Relaxed structures: NbSi2C3

A uniaxial stress strained NbSi2C3 along [001]. Positive strain is tensile. Indices refer to the conventional cell of the ordered crystal (I-4m2). The atoms and the rest of the lattice relaxed, so that the only stress is the imposed one.

NbSi2C3 (I-4m2), -1% uniaxial strain along [001], relaxed in r2SCAN (VASP):
{"group": "I-4m2", "cell": {"a": 3.177, "c": 13.823}, "sites": [["C", "2a", 0, 0, 0], ["C", "4e", 0, 0, 0.347], ["Nb", "2c", 0, 0.5, 0.25], ["Si", "4f", 0, 0.5, 0.5777]]}

NbSi2C3 (I-4m2), -1% uniaxial strain along [001], relaxed in PBEsol (VASP):
{"group": "I-4m2", "cell": {"a": 3.169, "c": 13.794}, "sites": [["C", "2a", 0, 0, 0], ["C", "4e", 0, 0, 0.3464], ["Nb", "2c", 0, 0.5, 0.25], ["Si", "4f", 0, 0.5, 0.578]]}

NbSi2C3 (I-4m2), -2% uniaxial strain along [001], relaxed in r2SCAN (VASP):
{"group": "I-4m2", "cell": {"a": 3.188, "c": 13.683}, "sites": [["C", "2a", 0, 0, 0], ["C", "4e", 0, 0, 0.347], ["Nb", "2c", 0, 0.5, 0.25], ["Si", "4f", 0, 0.5, 0.5778]]}

NbSi2C3 (I-4m2), -2% uniaxial strain along [001], relaxed in PBEsol (VASP):
{"group": "I-4m2", "cell": {"a": 3.18, "c": 13.655}, "sites": [["C", "2a", 0, 0, 0], ["C", "4e", 0, 0, 0.3464], ["Nb", "2c", 0, 0.5, 0.25], ["Si", "4f", 0, 0.5, 0.5781]]}

NbSi2C3 (I-4m2), -3% uniaxial strain along [001], relaxed in r2SCAN (VASP):
{"group": "I-4m2", "cell": {"a": 3.199, "c": 13.544}, "sites": [["C", "2a", 0, 0, 0], ["C", "4e", 0, 0, 0.347], ["Nb", "2c", 0, 0.5, 0.25], ["Si", "4f", 0, 0.5, 0.578]]}

NbSi2C3 (I-4m2), -3% uniaxial strain along [001], relaxed in PBEsol (VASP):
{"group": "I-4m2", "cell": {"a": 3.192, "c": 13.515}, "sites": [["C", "2a", 0, 0, 0], ["C", "4e", 0, 0, 0.3464], ["Nb", "2c", 0, 0.5, 0.25], ["Si", "4f", 0, 0.5, 0.5782]]}

NbSi2C3 (I-4m2), -3% uniaxial strain along [001], other dimensions held, relaxed in r2SCAN (VASP):
{"group": "I-4m2", "cell": {"a": 3.166, "c": 13.544}, "sites": [["C", "2a", 0, 0, 0], ["C", "4e", 0, 0, 0.3473], ["Nb", "2c", 0, 0.5, 0.25], ["Si", "4f", 0, 0.5, 0.5777]]}

NbSi2C3 (I-4m2), -3% uniaxial strain along [001], other dimensions held, relaxed in PBEsol (VASP):
{"group": "I-4m2", "cell": {"a": 3.158, "c": 13.515}, "sites": [["C", "2a", 0, 0, 0], ["C", "4e", 0, 0, 0.3468], ["Nb", "2c", 0, 0.5, 0.25], ["Si", "4f", 0, 0.5, 0.578]]}
